Relaxed structures: BaLa2ZnS5

In BaLa2ZnS5, one La atom in 8 was replaced by Ca or Sr. All runs used one cell of 36 atoms, in which the atoms and the lattice relaxed.

BaLa2ZnS5 (I4/mcm), relaxed in r2SCAN+D3(BJ):
{"group": "I4/mcm", "cell": {"a": 7.958, "c": 13.599}, "sites": [["Ba", "4a", 0, 0, 0.25], ["La", "8h", 0.1624, 0.3376, 0], ["S", "4c", 0, 0, 0], ["S", "16l", 0.1504, 0.3496, 0.3629], ["Zn", "4b", 0, 0.5, 0.25]]}

BaLa2ZnS5 (started in I4/mcm), relaxed in HSE06:
{"group": "Fmmm", "cell": {"a": 11.299, "b": 11.3, "c": 13.69}, "sites": [["Ba", "8f", 0.25, 0.25, 0.25], ["La", "8g", 0.163, 0, 0], ["La", "8h", 0, 0.1631, 0.5], ["S", "8e", 0.25, 0.25, 0], ["S", "16m", 0, 0.1492, 0.1355], ["S", "16n", 0.1493, 0, 0.3644], ["Zn", "8i", 0, 0, 0.25]]}

Ca substituting for La in BaLa2ZnS5 (I4/mcm), 1 in 8, relaxed in r2SCAN:
{"group": "Cmm2", "cell": {"a": 11.311, "b": 13.681, "c": 11.256}, "sites": [["Ba", "4c", 0.25, 0.25, 0.001], ["Ba", "4c", 0.25, 0.25, 0.4983], ["Ca", "2a", 0, 0, 0.4151], ["La", "2a", 0, 0, 0.093], ["La", "2b", 0, 0.5, 0.5877], ["La", "2b", 0, 0.5, 0.9134], ["La", "4d", 0.1616, 0, 0.7476], ["La", "4d", 0.1643, 0.5, 0.2515], ["S", "4d", 0.2473, 0.5, 0.5008], ["S", "4d", 0.2499, 0.5, 0.9994], ["S", "4e", 0, 0.1346, 0.5989], ["S", "4e", 0, 0.136, 0.9003], ["S", "4e", 0, 0.3628, 0.4], ["S", "4e", 0, 0.3636, 0.1012], ["S", "8f", 0.1492, 0.3631, 0.7509], ["S", "8f", 0.1507, 0.1372, 0.2485], ["Zn", "4e", 0, 0.2482, 0.7474], ["Zn", "4e", 0, 0.2485, 0.2505]]}

Ca substituting for La in BaLa2ZnS5 (I4/mcm), 1 in 8, relaxed in PBEsol:
{"group": "Cmm2", "cell": {"a": 11.132, "b": 13.514, "c": 11.066}, "sites": [["Ba", "4c", 0.25, 0.25, 0.001], ["Ba", "4c", 0.25, 0.25, 0.4985], ["Ca", "2a", 0, 0, 0.4129], ["La", "2a", 0, 0, 0.0941], ["La", "2b", 0, 0.5, 0.5895], ["La", "2b", 0, 0.5, 0.9117], ["La", "4d", 0.1601, 0, 0.7476], ["La", "4d", 0.1625, 0.5, 0.2515], ["S", "4d", 0.2474, 0.5, 0.5008], ["S", "4d", 0.25, 0, 0.9994], ["S", "4e", 0, 0.1343, 0.597], ["S", "4e", 0, 0.1358, 0.9016], ["S", "4e", 0, 0.3631, 0.4015], ["S", "4e", 0, 0.3639, 0.0998], ["S", "8f", 0.1508, 0.3633, 0.751], ["S", "8f", 0.1522, 0.137, 0.2487], ["Zn", "4e", 0, 0.2483, 0.7472], ["Zn", "4e", 0, 0.2486, 0.2504]]}

Ca substituting for La in BaLa2ZnS5 (I4/mcm), 1 in 8, relaxed in r2SCAN+D3(BJ):
{"group": "Cmm2", "cell": {"a": 11.24, "b": 13.601, "c": 11.179}, "sites": [["Ba", "4c", 0.25, 0.25, 0.001], ["Ba", "4c", 0.25, 0.25, 0.4985], ["Ca", "2a", 0, 0, 0.414], ["La", "2a", 0, 0, 0.0937], ["La", "2b", 0, 0.5, 0.5886], ["La", "2b", 0, 0.5, 0.9126], ["La", "4d", 0.1608, 0, 0.7475], ["La", "4d", 0.1634, 0.5, 0.2515], ["S", "4d", 0.2476, 0.5, 0.5007], ["S", "4d", 0.2499, 0.5, 0.9994], ["S", "4e", 0, 0.1349, 0.5975], ["S", "4e", 0, 0.1365, 0.901], ["S", "4e", 0, 0.3624, 0.4009], ["S", "4e", 0, 0.3631, 0.1003], ["S", "8f", 0.1501, 0.3627, 0.7509], ["S", "8f", 0.1514, 0.1374, 0.249], ["Zn", "4e", 0, 0.2482, 0.7471], ["Zn", "4e", 0, 0.2485, 0.2506]]}

Ca substituting for La in BaLa2ZnS5 (I4/mcm), 1 in 8, relaxed in HSE06:
{"group": "Cmm2", "cell": {"a": 11.3, "b": 13.694, "c": 11.217}, "sites": [["Ba", "4c", 0.25, 0.25, 0.0011], ["Ba", "4c", 0.25, 0.25, 0.4984], ["Ca", "2a", 0, 0, 0.4153], ["La", "2a", 0, 0, 0.0929], ["La", "2b", 0, 0.5, 0.5878], ["La", "2b", 0, 0.5, 0.9132], ["La", "4d", 0.1614, 0, 0.7477], ["La", "4d", 0.1639, 0.5, 0.2515], ["S", "4d", 0.2467, 0.5, 0.5007], ["S", "4d", 0.2498, 0.5, 0.9994], ["S", "4e", 0, 0.1338, 0.5996], ["S", "4e", 0, 0.135, 0.9001], ["S", "4e", 0, 0.3637, 0.3995], ["S", "4e", 0, 0.3648, 0.1017], ["S", "8f", 0.1493, 0.3645, 0.7511], ["S", "8f", 0.151, 0.1362, 0.2477], ["Zn", "4e", 0, 0.248, 0.2503], ["Zn", "4e", 0, 0.2488, 0.7477]]}

Sr substituting for La in BaLa2ZnS5 (I4/mcm), 1 in 8, relaxed in r2SCAN:
{"group": "Cmm2", "cell": {"a": 11.333, "b": 13.692, "c": 11.323}, "sites": [["Ba", "4c", 0.25, 0.25, 0.0009], ["Ba", "4c", 0.25, 0.25, 0.4992], ["La", "2a", 0, 0, 0.0906], ["La", "2b", 0, 0.5, 0.5873], ["La", "2b", 0, 0.5, 0.9133], ["La", "4d", 0.162, 0, 0.7489], ["La", "4d", 0.164, 0.5, 0.2508], ["S", "4d", 0.2446, 0.5, 0.5015], ["S", "4d", 0.2497, 0.5, 0.9989], ["S", "4e", 0, 0.1363, 0.6039], ["S", "4e", 0, 0.1363, 0.9017], ["S", "4e", 0, 0.3624, 0.399], ["S", "4e", 0, 0.3644, 0.1014], ["S", "8f", 0.1492, 0.3636, 0.7516], ["S", "8f", 0.1523, 0.1385, 0.2448], ["Sr", "2a", 0, 0, 0.4106], ["Zn", "4e", 0, 0.2487, 0.2494], ["Zn", "4e", 0, 0.2494, 0.7506]]}

Sr substituting for La in BaLa2ZnS5 (I4/mcm), 1 in 8, relaxed in PBEsol:
{"group": "Cmm2", "cell": {"a": 11.153, "b": 13.524, "c": 11.131}, "sites": [["Ba", "4c", 0.25, 0.25, 0.0007], ["Ba", "4c", 0.25, 0.25, 0.4993], ["La", "2a", 0, 0, 0.092], ["La", "2b", 0, 0.5, 0.5892], ["La", "2b", 0, 0.5, 0.9117], ["La", "4d", 0.1605, 0, 0.749], ["La", "4d", 0.1623, 0.5, 0.251], ["S", "4d", 0.245, 0.5, 0.5016], ["S", "4d", 0.2498, 0.5, 0.999], ["S", "4e", 0, 0.136, 0.602], ["S", "4e", 0, 0.1361, 0.9029], ["S", "4e", 0, 0.3628, 0.4006], ["S", "4e", 0, 0.3646, 0.1], ["S", "8f", 0.1507, 0.3639, 0.7517], ["S", "8f", 0.154, 0.1385, 0.2448], ["Sr", "2a", 0, 0, 0.4089], ["Zn", "4e", 0, 0.2487, 0.2495], ["Zn", "4e", 0, 0.2495, 0.7505]]}

Sr substituting for La in BaLa2ZnS5 (I4/mcm), 1 in 8, relaxed in r2SCAN+D3(BJ):
{"group": "Cmm2", "cell": {"a": 11.261, "b": 13.612, "c": 11.245}, "sites": [["Ba", "4c", 0.25, 0.25, 0.0007], ["Ba", "4c", 0.25, 0.25, 0.4992], ["La", "2a", 0, 0, 0.0915], ["La", "2b", 0, 0.5, 0.5882], ["La", "2b", 0, 0.5, 0.9126], ["La", "4d", 0.1612, 0, 0.7488], ["La", "4d", 0.1631, 0.5, 0.2509], ["S", "4d", 0.245, 0.5, 0.5015], ["S", "4d", 0.2498, 0.5, 0.999], ["S", "4e", 0, 0.1367, 0.9024], ["S", "4e", 0, 0.1367, 0.6026], ["S", "4e", 0, 0.3621, 0.4], ["S", "4e", 0, 0.3639, 0.1006], ["S", "8f", 0.1501, 0.3632, 0.7515], ["S", "8f", 0.1531, 0.1388, 0.2452], ["Sr", "2a", 0, 0, 0.4097], ["Zn", "4e", 0, 0.2486, 0.2496], ["Zn", "4e", 0, 0.2494, 0.7505]]}

Sr substituting for La in BaLa2ZnS5 (I4/mcm), 1 in 8, relaxed in HSE06:
{"group": "Cmm2", "cell": {"a": 11.319, "b": 13.706, "c": 11.285}, "sites": [["Ba", "4c", 0.25, 0.25, 0.0011], ["Ba", "4c", 0.25, 0.25, 0.4993], ["La", "2a", 0, 0, 0.0907], ["La", "2b", 0, 0.5, 0.5875], ["La", "2b", 0, 0.5, 0.9131], ["La", "4d", 0.1617, 0, 0.7491], ["La", "4d", 0.1636, 0.5, 0.2509], ["S", "4d", 0.2443, 0.5, 0.5014], ["S", "4d", 0.2496, 0.5, 0.999], ["S", "4e", 0, 0.1353, 0.9015], ["S", "4e", 0, 0.1354, 0.6044], ["S", "4e", 0, 0.3633, 0.3988], ["S", "4e", 0, 0.3656, 0.1019], ["S", "8f", 0.1493, 0.365, 0.7517], ["S", "8f", 0.1526, 0.1376, 0.244], ["Sr", "2a", 0, 0, 0.411], ["Zn", "4e", 0, 0.2483, 0.2493], ["Zn", "4e", 0, 0.2499, 0.7507]]}
